Y3Ni4Pb4 (Immm)

Y3Ni4Pb4 was built from Y3Cu4Ge4 (Immm) by replacing Cu by Ni, then replacing Ge by Pb.

How was it computed?
r2SCAN: meta-GGA DFT (our DFT code), gave the structure
HSE06: hybrid DFT (our DFT code), relaxed for itself
PBEsol: plane-wave DFT (our DFT code), relaxed for itself
MACE-MPA-0: machine-learned potential, relaxed for itself

Computing times, on virtual CPUs of a shared AMD EPYC server
Method | k-points | One run
r2SCAN (our DFT code) | 8×8×8 | 89 s on 2 CPUs
r2SCAN (GPAW) | 8×8×8 | not given
PBEsol (our DFT code) | 8×8×8 | 1.8 min on 1 CPU
OFR2 (VASP) | 8×8×8 | not given
r2SCAN+rVV10 (our DFT code) | 8×8×8 | 52 s on 2 CPUs
HISS (our DFT code) | 8×8×8 | 68 s on 16 CPUs
HSE06 (our DFT code) | 8×8×8 | 71 s on 16 CPUs
MACE-MPA-0 | n/a | under 1 s on 1 CPU
One run is the wall time to compute the 11-atom cell from scratch, at fixed geometry with those k-points, plus any analysis of its bands, orbitals and charges, which differs between methods.

The properties listed below are for a state with no moment on Ni. HSE06 tends to make a metal's bands too wide and its moments too large, so a GGA is often nearer to measurement. The density of states is a broadened average over interpolated bands, and can be 20% or more from the value at the Fermi level itself.

Where are the atoms?
The crystal is orthorhombic (Immm). Its primitive cell in fractional coordinates:
a, b, c = 4.417, 7.138, 8.345 Å; α, β, γ = 115.32°, 105.34°, 90°
Ni 0.6812 0.9874 0.3624
Ni 0.3188 0.0126 0.6376
Ni 0.6812 0.375 0.3624
Ni 0.3188 0.625 0.6376
Pb 0.5 0.7078 0
Pb 0.5 0.2922 0
Pb 0.7859 0.7859 0.5717
Pb 0.2141 0.2141 0.4283
Y 0 0 0
Y 0.1332 0.6332 0.2663
Y 0.8668 0.3668 0.7337

What is known of its stability?
At 0 K, PBEsol finds it unstable against strain.

What does the calculation predict?
Property | Method and value
Formation energy (eV/atom) | r2SCAN gives −0.354, HSE06 gives −0.393, PBEsol gives −0.328, MACE-MPA-0 gives −0.303
Volume per atom (Å³) | r2SCAN gives 20.67, HSE06 gives 20.59, PBEsol gives 20.15, MACE-MPA-0 gives 21.18
Density of states within 0.4 eV of E_F (states/eV per atom) | r2SCAN gives 0.65, HSE06 gives 0.45, PBEsol gives 0.70
Highest phonon at Γ (cm⁻¹) | PBEsol gives 190, MACE-MPA-0 gives 178

It has no band gap in r2SCAN. It has none in HISS or HSE06 either.